Relaxed structures: InGa3AlSb5

Biaxial strain was applied to InGa3AlSb5 in the (0001) plane. Positive strain is tensile. Indices refer to the conventional cell of the ordered crystal (R3m). The atoms and the rest of the lattice relaxed, so that the only stress is the imposed one.

InGa3AlSb5 (started in R3m), relaxed in revTPSS (VASP):
{"group": "Cm", "cell": {"a": 7.624, "b": 4.402, "c": 18.151, "beta": 98.05}, "sites": [["Al", "2a", 0.0992, 0.5, 0.7979], ["Ga", "2a", 0.2009, 0, 0.6012], ["Ga", "2a", 0.3023, 0.5, 0.407], ["Ga", "2a", 0.4981, 0.5, 0.9945], ["In", "2a", 0.3993, 0, 0.199], ["Sb", "2a", 0.0501, 0.5, 0.6489], ["Sb", "2a", 0.1513, 0, 0.4538], ["Sb", "2a", 0.2529, 0.5, 0.2597], ["Sb", "2a", 0.3472, 0, 0.0418], ["Sb", "2a", 0.4486, 0.5, 0.8462]]}

InGa3AlSb5 (R3m), -2% biaxial strain in the (0001) plane, relaxed in PBE (VASP):
{"group": "Cm", "cell": {"a": 7.57, "b": 4.37, "c": 18.557, "beta": 97.82}, "sites": [["Al", "2a", 0.4009, 0, 0.2027], ["Ga", "2a", 0.0024, 0, 0.0067], ["Ga", "2a", 0.1979, 0, 0.5941], ["Ga", "2a", 0.2994, 0.5, 0.3989], ["In", "2a", 0.101, 0.5, 0.8024], ["Sb", "2a", 0.0511, 0, 0.1533], ["Sb", "2a", 0.1526, 0.5, 0.9575], ["Sb", "2a", 0.2468, 0, 0.7398], ["Sb", "2a", 0.3483, 0.5, 0.5451], ["Sb", "2a", 0.4496, 0, 0.3495]]}

InGa3AlSb5 (R3m), -2% biaxial strain in the (0001) plane, relaxed in revTPSS (VASP):
{"group": "Cm", "cell": {"a": 7.473, "b": 4.314, "c": 18.342, "beta": 97.82}, "sites": [["Al", "2a", 0.4006, 0, 0.203], ["Ga", "2a", 0.0018, 0, 0.007], ["Ga", "2a", 0.1986, 0, 0.5936], ["Ga", "2a", 0.3004, 0.5, 0.3992], ["In", "2a", 0.1004, 0.5, 0.8025], ["Sb", "2a", 0.0506, 0, 0.1529], ["Sb", "2a", 0.152, 0.5, 0.9577], ["Sb", "2a", 0.246, 0, 0.739], ["Sb", "2a", 0.3491, 0.5, 0.545], ["Sb", "2a", 0.4506, 0, 0.3501]]}

InGa3AlSb5 (R3m), -1% biaxial strain in the (0001) plane, relaxed in PBE (VASP):
{"group": "Cm", "cell": {"a": 7.647, "b": 4.415, "c": 18.467, "beta": 97.93}, "sites": [["Al", "2a", 0.0992, 0.5, 0.7978], ["Ga", "2a", 0.2006, 0, 0.6015], ["Ga", "2a", 0.3021, 0.5, 0.4062], ["Ga", "2a", 0.4979, 0.5, 0.9937], ["In", "2a", 0.3993, 0, 0.1983], ["Sb", "2a", 0.0501, 0.5, 0.6501], ["Sb", "2a", 0.1515, 0, 0.4544], ["Sb", "2a", 0.2531, 0.5, 0.2595], ["Sb", "2a", 0.3474, 0, 0.0422], ["Sb", "2a", 0.4487, 0.5, 0.8462]]}

InGa3AlSb5 (R3m), -1% biaxial strain in the (0001) plane, relaxed in revTPSS (VASP):
{"group": "Cm", "cell": {"a": 7.549, "b": 4.358, "c": 18.245, "beta": 97.94}, "sites": [["Al", "2a", 0.0994, 0.5, 0.7974], ["Ga", "2a", 0.2004, 0, 0.601], ["Ga", "2a", 0.3018, 0.5, 0.4068], ["Ga", "2a", 0.4978, 0.5, 0.9937], ["In", "2a", 0.3996, 0, 0.1982], ["Sb", "2a", 0.0499, 0.5, 0.6494], ["Sb", "2a", 0.1511, 0, 0.4544], ["Sb", "2a", 0.2536, 0.5, 0.2604], ["Sb", "2a", 0.3472, 0, 0.042], ["Sb", "2a", 0.4491, 0.5, 0.8466]]}

InGa3AlSb5 (R3m), +1% biaxial strain in the (0001) plane, relaxed in PBE (VASP):
{"group": "Cm", "cell": {"a": 7.802, "b": 4.504, "c": 18.301, "beta": 98.17}, "sites": [["Al", "2a", 0.4006, 0, 0.2014], ["Ga", "2a", 0.0017, 0, 0.0054], ["Ga", "2a", 0.1978, 0, 0.5932], ["Ga", "2a", 0.2994, 0.5, 0.3978], ["In", "2a", 0.0999, 0.5, 0.8003], ["Sb", "2a", 0.0516, 0, 0.1547], ["Sb", "2a", 0.1527, 0.5, 0.9584], ["Sb", "2a", 0.2471, 0, 0.7417], ["Sb", "2a", 0.3489, 0.5, 0.5465], ["Sb", "2a", 0.4503, 0, 0.3506]]}

InGa3AlSb5 (R3m), +2% biaxial strain in the (0001) plane, relaxed in PBE (VASP):
{"group": "Cm", "cell": {"a": 7.879, "b": 4.549, "c": 18.206, "beta": 98.3}, "sites": [["Al", "2a", 0.4004, 0, 0.2011], ["Ga", "2a", 0.0016, 0, 0.005], ["Ga", "2a", 0.1977, 0, 0.5927], ["Ga", "2a", 0.2992, 0.5, 0.3973], ["In", "2a", 0.0997, 0.5, 0.7997], ["Sb", "2a", 0.0518, 0, 0.1552], ["Sb", "2a", 0.1528, 0.5, 0.9587], ["Sb", "2a", 0.2472, 0, 0.7422], ["Sb", "2a", 0.3491, 0.5, 0.547], ["Sb", "2a", 0.4505, 0, 0.3511]]}

InGa3AlSb5 (R3m), +2% biaxial strain in the (0001) plane, other dimensions held, relaxed in PBE (VASP):
{"group": "Cm", "cell": {"a": 7.879, "b": 4.549, "c": 18.39, "beta": 98.21}, "sites": [["Al", "2a", 0.0995, 0.5, 0.7986], ["Ga", "2a", 0.2007, 0, 0.6023], ["Ga", "2a", 0.3021, 0.5, 0.4068], ["Ga", "2a", 0.4983, 0.5, 0.9947], ["In", "2a", 0.4003, 0, 0.2], ["Sb", "2a", 0.0497, 0.5, 0.6493], ["Sb", "2a", 0.151, 0, 0.4534], ["Sb", "2a", 0.2529, 0.5, 0.258], ["Sb", "2a", 0.3473, 0, 0.0416], ["Sb", "2a", 0.4483, 0.5, 0.8452]]}
